Relaxed structures: LiFePO4

In LiFePO4, the spins of the Fe atoms were started parallel, alternating in sign from one plane of Fe to the next, or absent. The atoms, the lattice and the sizes of the moments relaxed in each state.

LiFePO4 (I-4), spins ferromagnetic, relaxed in PBEsol (VASP):
{"group": "I-4", "cell": {"a": 4.309, "c": 8.994}, "sites": [["Fe", "2c", 0, 0.5, 0.25], ["Li", "2b", 0, 0, 0.5], ["O", "8g", 0.1882, 0.2286, 0.0986], ["P", "2a", 0, 0, 0]]}

LiFePO4 (I-4), spins ferromagnetic, relaxed in r2SCAN (VASP):
{"group": "I-4", "cell": {"a": 4.283, "c": 9.097}, "sites": [["Fe", "2c", 0, 0.5, 0.25], ["Li", "2b", 0, 0, 0.5], ["O", "8g", 0.1884, 0.227, 0.0972], ["P", "2a", 0, 0, 0]]}

LiFePO4 (I-4), spins ferromagnetic, relaxed in PBE (SIESTA):
{"group": "I-4", "cell": {"a": 4.369, "c": 9.066}, "sites": [["Fe", "2c", 0, 0.5, 0.25], ["Li", "2b", 0, 0, 0.5], ["O", "8g", 0.1906, 0.2263, 0.0995], ["P", "2a", 0, 0, 0]]}

LiFePO4 (I-4), spins alternating (001) planes, relaxed in PBEsol (VASP):
{"group": "I-4", "cell": {"a": 4.308, "c": 8.996}, "sites": [["Fe", "2c", 0, 0.5, 0.25], ["Li", "2b", 0, 0, 0.5], ["O", "8g", 0.1878, 0.7709, 0.0985], ["P", "2a", 0, 0, 0]]}

LiFePO4 (I-4), spins alternating (001) planes, relaxed in PBE (SIESTA):
{"group": "I-4", "cell": {"a": 4.372, "c": 9.069}, "sites": [["Fe", "2c", 0, 0.5, 0.25], ["Li", "2b", 0, 0, 0.5], ["O", "8g", 0.1899, 0.7732, 0.0994], ["P", "2a", 0, 0, 0]]}

LiFePO4 (started in I-4), spins alternating (110) planes, relaxed in PBEsol (VASP):
{"group": "C2", "cell": {"a": 6.091, "b": 8.985, "c": 4.305, "beta": 134.94}, "sites": [["Fe", "2b", 0, 0.2501, 0.5], ["Li", "2a", 0, 0.4999, 0], ["O", "4c", 0.1884, 0.0986, 0.9596], ["O", "4c", 0.2283, 0.9014, 0.4168], ["P", "2a", 0, 0, 0]]}

LiFePO4 (started in I-4), spins alternating (110) planes, relaxed in PBE (SIESTA):
{"group": "C2", "cell": {"a": 6.177, "b": 9.059, "c": 4.368, "beta": 134.92}, "sites": [["Fe", "2b", 0, 0.2501, 0.5], ["Li", "2a", 0, 0.4999, 0], ["O", "4c", 0.1904, 0.0996, 0.9637], ["O", "4c", 0.2261, 0.9004, 0.4164], ["P", "2a", 0, 0, 0]]}

LiFePO4 (started in I-4), spins alternating (101) planes, relaxed in PBEsol (VASP):
14
Lattice="1.7096 -3.9563 -0.0013 -5.4287 0.0024 0.001 2.015 -1.4796 -7.7725" pbc="T T T"
O -1.968 -1.737 -7.265
Fe 1.009 -4.26 -6.799
O 2.921 -4.709 -6.661
Li -1.706 -3.086 -5.829
O 0.026 -3.802 -5.159
O -2.372 -2.099 -4.235
P -1.707 -0.739 -3.886
O -0.261 -0.999 -3.379
Fe -2.712 -3.519 -2.913
O -0.801 -3.968 -2.775
Li 0.001 -2.348 -1.943
O -3.696 -3.061 -1.272
O -0.665 -1.36 -0.349
P 0 0 0

LiFePO4 (started in I-4), spins alternating (101) planes, relaxed in PBE (SIESTA):
14
Lattice="1.7309 -4.013 0.0004 -5.4807 0.0092 -0.0144 2.0141 -1.5087 -7.8677" pbc="T T T"
O -1.997 -1.773 -7.38
Fe 1.004 -4.326 -6.89
O 2.937 -4.793 -6.727
Li -1.736 -3.131 -5.911
O 0.021 -3.846 -5.222
O -2.418 -2.123 -4.301
P -1.733 -0.75 -3.941
O -0.263 -1.023 -3.44
Fe -2.743 -3.567 -2.963
O -0.81 -4.034 -2.8
Li -0.002 -2.381 -1.97
O -3.726 -3.087 -1.296
O -0.685 -1.374 -0.36
P 0 0 0

LiFePO4 (I-4), no spin, relaxed in PBEsol (VASP):
{"group": "I-4", "cell": {"a": 4.295, "c": 8.828}, "sites": [["Fe", "2c", 0, 0.5, 0.25], ["Li", "2b", 0, 0, 0.5], ["O", "8g", 0.1781, 0.2388, 0.0997], ["P", "2a", 0, 0, 0]]}

LiFePO4 (I-4), no spin, relaxed in PBEsol+U (Quantum ESPRESSO):
{"group": "I-4", "cell": {"a": 4.262, "c": 9.097}, "sites": [["Fe", "2c", 0, 0.5, 0.25], ["Li", "2b", 0, 0, 0.5], ["O", "8g", 0.1756, 0.2428, 0.0968], ["P", "2a", 0, 0, 0]]}

LiFePO4 (I-4), no spin, relaxed in r2SCAN (VASP):
{"group": "I-4", "cell": {"a": 4.252, "c": 8.984}, "sites": [["Fe", "2c", 0, 0.5, 0.25], ["Li", "2b", 0, 0, 0.5], ["O", "8g", 0.176, 0.2404, 0.0975], ["P", "2a", 0, 0, 0]]}

LiFePO4 (I-4), no spin, relaxed in PBE (SIESTA):
{"group": "I-4", "cell": {"a": 4.371, "c": 8.832}, "sites": [["Fe", "2c", 0, 0.5, 0.25], ["Li", "2b", 0, 0, 0.5], ["O", "8g", 0.182, 0.2343, 0.1015], ["P", "2a", 0, 0, 0]]}
